Relaxed structures: Mo6IrPt

In Mo6IrPt, every Ir atom was replaced by Co or Cu. Each began in the structure of Mo6IrPt, and the atoms and the lattice relaxed within its symmetry.

Mo6CoPt (Pm-3), spin-polarized, relaxed in PBEsol (VASP):
{"group": "Pm-3", "cell": {"a": 4.902}, "sites": [["Co", "1b", 0.5, 0.5, 0.5], ["Mo", "6f", 0, 0.5, 0.2554], ["Pt", "1a", 0, 0, 0]]}
